Relaxed structures: GaSe

In a sheet of GaSe, every Se atom was replaced by S or Te. Each began in the structure of GaSe, and the atoms and the in-plane lattice relaxed within its symmetry.

A sheet of GaTe, held on the lattice of GaSe, relaxed in PBE (VASP):
4
Lattice="3.8156 0 0 -1.9078 3.3044 0 0 0 17.8169" pbc="T T F"
Te 1.908 1.101 6.265
Ga 0 0 7.684
Ga 0 0 10.133
Te 1.908 1.101 11.552
